Relaxed structures: Ga4Al2As5N

In Ga4Al2As5N, one Ga atom in 8 (site 2 of 4) was replaced by Ge, Sn or Hg. All runs used one cell of 24 atoms, in which the atoms and the lattice relaxed.

Ga4Al2As5N (Pm), relaxed in r2SCAN:
{"group": "Pm", "cell": {"a": 6.697, "b": 3.859, "c": 9.428, "beta": 90.52}, "sites": [["Al", "1a", 0.3789, 0, 0.6929], ["Al", "1b", 0.4981, 0.5, 0.9556], ["As", "1a", 0.0021, 0, 0.749], ["As", "1a", 0.3446, 0, 0.4361], ["As", "1a", 0.6535, 0, 0.0627], ["As", "1b", 0.1786, 0.5, 0.0859], ["As", "1b", 0.8245, 0.5, 0.4168], ["Ga", "1a", 0.6593, 0, 0.3195], ["Ga", "1a", 0.9983, 0, 0.0041], ["Ga", "1b", 0.171, 0.5, 0.3465], ["Ga", "1b", 0.7925, 0.5, 0.6787], ["N", "1b", 0.4986, 0.5, 0.7523]]}

Ge substituting for Ga (site 2 of 4) in Ga4Al2As5N (Pm), 1 in 8, relaxed in r2SCAN:
24
Lattice="0 -7.7442 0 6.7015 -3.8721 0.0257 0.0365 3.8721 9.4349" pbc="T T T"
Ga 0.035 -3.872 0.016
As 2.32 -7.744 0.59
As 2.343 -3.872 0.606
As 5.528 -9.677 0.805
As 5.528 -5.812 0.805
Ge 2.283 -7.744 3.031
Ga 2.338 -3.872 3.005
Ga 5.548 -5.77 3.247
Ga 5.548 -1.974 3.247
As 1.184 -5.791 3.954
As 1.184 -1.953 3.954
As 4.435 -7.744 4.133
As 4.415 -3.872 4.186
Ga 1.431 -5.837 6.453
Ga 1.431 -1.907 6.453
Al 4.139 -3.872 6.647
Al 4.111 0 6.606
As 6.718 -7.744 7.025
N 3.378 -5.845 7.117
As 6.695 -3.872 7.076
N 3.378 -1.899 7.117
Al 3.428 -5.817 9.018
Al 3.428 -1.927 9.018
Ga 6.734 -7.744 9.447

Ge substituting for Ga (site 2 of 4) in Ga4Al2As5N (Pm), 1 in 8, relaxed in PBEsol:
24
Lattice="0 -7.7352 0 6.6856 -3.8676 0.0281 0.0398 3.8676 9.4187" pbc="T T T"
Ga 0.036 -3.868 0.007
As 2.31 -7.735 0.588
As 2.344 -3.868 0.594
As 5.514 -9.661 0.81
As 5.514 -5.809 0.81
Ge 2.285 -7.735 3.029
Ga 2.343 -3.868 2.992
Ga 5.539 -5.764 3.251
Ga 5.539 -1.971 3.251
As 1.187 -5.778 3.952
As 1.187 -1.957 3.952
As 4.433 -7.735 4.143
As 4.409 -3.868 4.188
Ga 1.434 -5.826 6.445
Ga 1.434 -1.91 6.445
Al 4.108 -3.868 6.643
Al 4.085 0 6.614
As 6.694 -7.735 7.002
N 3.376 -5.816 7.097
As 6.676 -3.868 7.051
N 3.376 -1.919 7.097
Al 3.427 -5.806 9.001
Al 3.427 -1.93 9.001
Ga 6.714 -7.735 9.428

Sn substituting for Ga (site 2 of 4) in Ga4Al2As5N (Pm), 1 in 8, relaxed in r2SCAN:
24
Lattice="0 -7.8061 0 6.7381 -3.9031 0.0311 0.0439 3.9031 9.5094" pbc="T T T"
Ga 0.026 -3.903 0.019
As 2.342 -7.806 0.429
As 2.342 -3.903 0.636
As 5.557 -9.754 0.821
As 5.557 -5.858 0.821
Sn 2.308 -7.806 3.008
Ga 2.341 -3.903 3.05
Ga 5.584 -5.819 3.281
Ga 5.584 -1.987 3.281
As 1.15 -5.767 4.039
As 1.15 -2.039 4.039
As 4.558 -7.806 4.217
As 4.444 -3.903 4.211
Ga 1.439 -5.879 6.535
Ga 1.439 -1.927 6.535
Al 4.176 -3.903 6.687
Al 4.147 0 6.662
As 6.753 -7.806 7.111
As 6.736 -3.903 7.147
N 3.401 -5.958 7.167
N 3.401 -1.848 7.167
Al 3.463 -5.906 9.067
Al 3.463 -1.9 9.067
Ga 6.76 0 9.52

Sn substituting for Ga (site 2 of 4) in Ga4Al2As5N (Pm), 1 in 8, relaxed in PBEsol:
24
Lattice="0 -7.7864 0 6.7219 -3.8932 0.0349 0.0492 3.8932 9.4931" pbc="T T T"
Ga 0.03 -3.893 0.008
As 2.327 -7.786 0.429
As 2.344 -3.893 0.62
As 5.543 -9.723 0.83
As 5.543 -5.85 0.83
Sn 2.314 -7.786 3.009
Ga 2.349 -3.893 3.033
Ga 5.575 -5.803 3.286
Ga 5.575 -1.983 3.286
As 1.154 -5.744 4.036
As 1.154 -2.042 4.036
As 4.56 -7.786 4.23
As 4.436 -3.893 4.215
Ga 1.442 -5.855 6.527
Ga 1.442 -1.931 6.527
Al 4.137 -3.893 6.685
Al 4.126 0 6.669
As 6.727 -7.786 7.093
N 3.404 -5.893 7.145
As 6.719 -3.893 7.123
N 3.404 -1.893 7.145
Al 3.467 -5.884 9.05
Al 3.467 -1.903 9.05
Ga 6.737 0 9.508

Hg substituting for Ga (site 2 of 4) in Ga4Al2As5N (Pm), 1 in 8, relaxed in r2SCAN:
24
Lattice="0 -7.7165 0 6.6892 -3.8582 0.0271 0.0377 3.8582 9.5855" pbc="T T T"
Ga 6.683 -3.858 0.043
Ga 0.013 -3.858 0.066
As 2.343 -7.716 0.376
As 2.325 -3.858 0.655
As 5.505 -9.651 0.873
As 5.505 -5.782 0.873
Hg 2.308 -7.716 2.869
Ga 2.286 -3.858 3.094
Ga 5.555 -5.789 3.344
Ga 5.555 -1.928 3.344
As 1.169 -5.748 4.088
As 1.169 -1.968 4.088
As 4.4 -3.858 4.226
As 4.463 -7.716 4.251
Ga 1.399 -5.783 6.55
Ga 1.399 -1.933 6.55
Al 4.158 0 6.647
Al 4.185 -3.858 6.674
As 6.665 -7.716 7.231
N 3.383 -5.853 7.214
N 3.383 -1.863 7.214
As 6.689 -3.858 7.259
Al 3.416 -5.831 9.134
Al 3.416 -1.885 9.134

Hg substituting for Ga (site 2 of 4) in Ga4Al2As5N (Pm), 1 in 8, relaxed in PBEsol:
24
Lattice="0 -7.7055 0 6.6689 -3.8527 0.0364 0.051 3.8527 9.5673" pbc="T T T"
Ga 6.655 -3.853 0.042
Ga 0.013 -3.853 0.066
As 2.337 -7.705 0.364
As 2.323 -3.853 0.66
As 5.487 -9.638 0.89
As 5.487 -5.773 0.89
Hg 2.313 -7.705 2.849
Ga 2.288 -3.853 3.093
Ga 5.548 -5.778 3.358
Ga 5.548 -1.928 3.358
As 1.184 -5.754 4.081
As 1.184 -1.952 4.081
As 4.442 -7.705 4.246
As 4.39 -3.853 4.242
Ga 1.412 -5.778 6.543
Ga 1.412 -1.927 6.543
Al 4.136 0 6.642
Al 4.152 -3.853 6.691
As 6.647 -7.705 7.206
N 3.384 -5.844 7.194
N 3.384 -1.861 7.194
As 6.67 -3.853 7.251
Al 3.43 -5.829 9.115
Al 3.43 -1.876 9.115
